Relaxed structures: Ir2CoAl

The outermost plane of Al on both faces of a (11-20) film of Ir2CoAl was replaced by Cu, Zn or Ag. The film has 24 atoms in its cell. They relaxed, at the in-plane lattice that an earlier step gave it.

A (11-20) film of Ir2CoAl, about 8 Å thick, spin-polarized, relaxed in PBEsol:
24
Lattice="8.2325 0 0 0 4.6944 0 0 0 19.776" pbc="T T F"
Al 2.086 3.795 6.371
Ir 8.191 2.378 6.601
Ir 6.095 0.875 6.654
Co 4.12 2.361 6.834
Al 2.093 1.493 7.676
Ir 0.133 4.674 7.826
Ir 6.085 3.245 7.904
Co 4.017 4.691 7.866
Ir 6.076 0.81 9.212
Ir 0.148 2.35 9.222
Co 4.07 2.317 9.247
Al 2.165 3.873 9.199
Co 4.07 4.664 10.529
Ir 0.148 0.003 10.554
Al 2.165 1.525 10.577
Ir 6.076 3.157 10.564
Ir 6.085 0.898 11.872
Co 4.017 2.344 11.91
Ir 0.133 2.327 11.95
Al 2.093 3.841 12.1
Co 4.12 0.014 12.942
Ir 6.095 3.222 13.122
Ir 8.191 0.03 13.175
Al 2.086 1.448 13.405

A (11-20) film of Ir2CoAl, about 8 Å thick, spin-polarized, relaxed in r2SCAN (doubtful):
24
Lattice="8.2325 0 0 0 4.6944 0 0 0 19.776" pbc="T T F"
Al 2.022 3.804 6.325
Ir 6.099 0.85 6.621
Ir 8.186 2.374 6.565
Co 4.102 2.386 6.791
Al 2.063 1.503 7.653
Ir 0.155 4.66 7.817
Co 4.043 0.014 7.863
Ir 6.108 3.232 7.895
Ir 6.096 0.803 9.208
Ir 0.177 2.34 9.21
Co 4.081 2.324 9.242
Al 2.146 3.878 9.193
Co 4.081 4.672 10.533
Al 2.146 1.53 10.583
Ir 6.096 3.15 10.568
Ir 0.177 4.687 10.566
Ir 6.108 0.885 11.881
Co 4.043 2.361 11.913
Ir 0.155 2.312 11.959
Al 2.063 3.85 12.123
Co 4.102 0.039 12.985
Ir 8.186 0.027 13.211
Ir 6.099 3.197 13.155
Al 2.022 1.457 13.451

A (11-20) film of Ir2CoAl, about 8 Å thick, with Cu for the outermost Al, spin-polarized, relaxed in PBEsol:
24
Lattice="8.2325 0 0 0 4.6944 0 0 0 20.0342" pbc="T T F"
Cu 2.127 3.745 6.728
Ir 6.075 0.866 6.77
Ir 8.136 2.382 6.754
Co 4.159 2.351 6.978
Al 2.073 1.465 7.651
Ir 0.073 4.689 7.981
Co 4.05 0.034 8.084
Ir 6.079 3.257 8.054
Ir 6.093 0.826 9.341
Ir 0.175 2.345 9.338
Al 2.16 3.871 9.29
Co 4.08 2.334 9.368
Al 2.16 1.524 10.744
Ir 6.093 3.174 10.693
Ir 0.175 4.693 10.696
Co 4.08 4.682 10.666
Ir 6.079 0.91 11.98
Co 4.05 2.381 11.951
Ir 0.073 2.341 12.053
Al 2.073 3.812 12.383
Co 4.159 0.004 13.056
Ir 8.136 0.035 13.28
Cu 2.127 1.398 13.306
Ir 6.075 3.213 13.264

A (11-20) film of Ir2CoAl, about 8 Å thick, with Cu for the outermost Al, spin-polarized, relaxed in r2SCAN (doubtful):
24
Lattice="8.2325 0 0 0 4.6944 0 0 0 20.0342" pbc="T T F"
Ir 6.081 0.858 6.741
Ir 8.144 2.393 6.717
Cu 2.104 3.767 6.667
Co 4.126 2.382 6.933
Al 2.046 1.475 7.646
Ir 6.09 3.244 8.042
Ir 0.087 4.679 7.981
Co 4.063 0.025 8.068
Ir 6.109 0.818 9.339
Ir 0.206 2.338 9.316
Al 2.141 3.879 9.277
Co 4.081 2.309 9.382
Ir 6.109 3.165 10.696
Ir 0.206 4.685 10.718
Co 4.081 4.656 10.652
Al 2.141 1.531 10.757
Ir 6.09 0.896 11.992
Co 4.063 2.372 11.967
Ir 0.087 2.332 12.054
Al 2.046 3.822 12.388
Co 4.126 0.035 13.101
Ir 8.144 0.046 13.318
Ir 6.081 3.205 13.293
Cu 2.104 1.42 13.367

A (11-20) film of Ir2CoAl, about 8 Å thick, with Zn for the outermost Al, spin-polarized, relaxed in PBEsol:
24
Lattice="8.2325 0 0 0 4.6944 0 0 0 20.0342" pbc="T T F"
Zn 2.118 3.778 6.53
Ir 8.149 2.374 6.739
Ir 6.085 0.866 6.774
Co 4.149 2.342 6.963
Al 2.081 1.487 7.736
Co 4.033 0.017 8.048
Ir 6.078 3.25 8.045
Ir 0.101 4.681 7.975
Ir 6.084 0.816 9.341
Ir 0.168 2.347 9.338
Al 2.161 3.88 9.316
Co 4.071 2.329 9.368
Ir 0.168 0 10.696
Al 2.161 1.533 10.719
Ir 6.084 3.163 10.694
Co 4.071 4.676 10.666
Ir 6.078 0.903 11.989
Co 4.033 2.364 11.986
Ir 0.101 2.334 12.059
Al 2.081 3.834 12.298
Co 4.149 4.689 13.071
Ir 8.149 0.027 13.295
Ir 6.085 3.213 13.261
Zn 2.118 1.431 13.504

A (11-20) film of Ir2CoAl, about 8 Å thick, with Zn for the outermost Al, spin-polarized, relaxed in r2SCAN (doubtful):
24
Lattice="8.2325 0 0 0 4.6944 0 0 0 20.0342" pbc="T T F"
Zn 2.069 3.8 6.468
Ir 6.096 0.848 6.743
Ir 8.151 2.381 6.701
Co 4.123 2.373 6.918
Al 2.05 1.495 7.72
Co 4.048 0.017 8.019
Ir 6.098 3.237 8.035
Ir 0.116 4.669 7.968
Ir 6.103 0.806 9.338
Ir 0.199 2.342 9.322
Al 2.146 3.886 9.308
Co 4.079 2.313 9.38
Al 2.146 1.538 10.726
Ir 6.103 3.153 10.696
Ir 0.199 4.689 10.713
Co 4.079 4.66 10.654
Ir 6.098 0.889 11.999
Co 4.048 2.364 12.016
Ir 0.116 2.322 12.066
Al 2.05 3.842 12.314
Co 4.123 0.025 13.116
Ir 8.151 0.034 13.333
Ir 6.096 3.195 13.291
Zn 2.069 1.453 13.566

A (11-20) film of Ir2CoAl, about 8 Å thick, with Ag for the outermost Al, spin-polarized, relaxed in PBEsol:
24
Lattice="8.2325 0 0 0 4.6944 0 0 0 20.0342" pbc="T T F"
Ag 2.171 3.842 6.371
Ir 8.097 2.352 6.732
Ir 6.079 0.816 6.756
Co 4.19 2.281 6.948
Al 2.061 1.519 7.681
Ir 0.068 4.684 8.002
Co 4.052 0.047 8.105
Ir 6.068 3.239 8.06
Ir 6.091 0.813 9.338
Ir 0.177 2.346 9.322
Al 2.154 3.89 9.279
Co 4.072 2.339 9.359
Ir 6.091 3.16 10.696
Ir 0.177 4.693 10.712
Co 4.072 4.686 10.676
Al 2.154 1.543 10.755
Co 4.052 2.394 11.929
Ir 6.068 0.891 11.974
Ir 0.068 2.337 12.032
Al 2.061 3.866 12.353
Co 4.19 4.628 13.086
Ir 8.097 0.005 13.302
Ir 6.079 3.163 13.279
Ag 2.171 1.494 13.664

A (11-20) film of Ir2CoAl, about 8 Å thick, with Ag for the outermost Al, spin-polarized, relaxed in r2SCAN (doubtful):
24
Lattice="8.2325 0 0 0 4.6944 0 0 0 20.0342" pbc="T T F"
Ag 2.149 3.881 6.239
Ir 6.093 0.812 6.726
Ir 8.109 2.361 6.691
Co 4.142 2.311 6.915
Al 2.025 1.521 7.671
Ir 6.077 3.228 8.045
Ir 0.091 4.669 7.997
Co 4.067 0.029 8.084
Ir 6.112 0.805 9.335
Ir 0.205 2.338 9.301
Al 2.135 3.894 9.276
Co 4.074 2.318 9.381
Ir 6.112 3.152 10.7
Ir 0.205 4.685 10.733
Co 4.074 4.666 10.653
Al 2.135 1.546 10.758
Co 4.067 2.376 11.95
Ir 6.077 0.881 11.989
Ir 0.091 2.322 12.037
Al 2.025 3.869 12.363
Co 4.142 4.658 13.12
Ir 8.109 0.014 13.344
Ir 6.093 3.159 13.308
Ag 2.149 1.534 13.795
